Orthorhombic Ti3Pd3GeSi2 from first principles

This crystal was built from Ti3Pt3GeSi2 (Imm2; itself made from TiPtSi by substitution) by replacing Pt by Pd.

Method
VASP relaxed the cell in r2SCAN, with PBE PAW potentials (Si, Ti_sv, Ge_d, Pd), a 500 eV cutoff, Gaussian smearing of 0.02 eV. That geometry also served for the hybrid HSE06 (VASP). A copy was also relaxed with PBEsol (VASP).

Computing times, on virtual CPUs of a shared Intel Xeon server
Method | k-points | One run
r2SCAN (VASP) | 7×7×7 | 3.4 min on 6 CPUs
PBEsol (VASP) | 7×7×7 | 2.8 min on 2 CPUs
TPSS (VASP) | 7×7×7 | 4 min on 4 CPUs
HLE17 (VASP) | 7×7×7 | 33 min on 2 CPUs
HSE06 (VASP) | 4×4×4 | 32 min on 16 CPUs
One run is the wall time to compute the 9-atom cell from scratch, at fixed geometry with those k-points, plus any analysis of its bands, orbitals and charges, which differs between methods.

Optical values are for the mean permittivity over polarisations, from direct transitions, broadened by 0.1 eV or more, and lack excitons, local fields and phonons. They have a k-mesh of their own (10×10×10), which can leave them a few per cent off. For HSE06 they come from the transitions of r2SCAN, all moved by the difference between the direct gaps, which can jump by a few tenths of an eV where that gap changes its k-point or its bands. The onset of absorption is not the band gap. In tests on known crystals, it was typically 23% too low in PBEsol and 8% too low in r2SCAN, but 9% too high with the hybrid HSE06.

Structure
The crystal is orthorhombic (Imm2). Its primitive cell in fractional coordinates:
a, b, c = 4.151, 5.873, 7.192 Å; α, β, γ = 65.9°, 106.77°, 90°
Si 0.167 0.833 0.334
Si 0.833 0.167 0.666
Ti 0.8335 0.6677 0.6671
Ti 0.1665 0.3348 0.3329
Ti 0.5 0.9975 0
Ge 0.5 0.5002 0
Pd 0.6696 0.5845 0.3392
Pd 0 0.2415 0
Pd 0.3304 0.9237 0.6608

Properties
Property | Method and value
Band gap (eV) | r2SCAN gives 0.83, HSE06 gives 1.08, PBEsol gives 0.77
Formation energy (eV/atom) | r2SCAN gives −0.701, PBEsol gives −0.691
Volume per atom (Å³) | r2SCAN gives 16.87, PBEsol gives 16.55
Onset of strong absorption (10 per μm), in eV | r2SCAN gives 1.65, HSE06 gives 1.92, PBEsol gives 1.53
Reflectance at 589 nm (%) | r2SCAN gives 61.5, HSE06 gives 58.5, PBEsol gives 64.0

In r2SCAN the gap is indirect; the valence edge is mainly Ti d; the conduction edge is mainly Ti d and Pd d.

Stability
At 0 K, the machine-learned potential SevenNet-0 finds no imaginary vibration in a supercell of 36 atoms.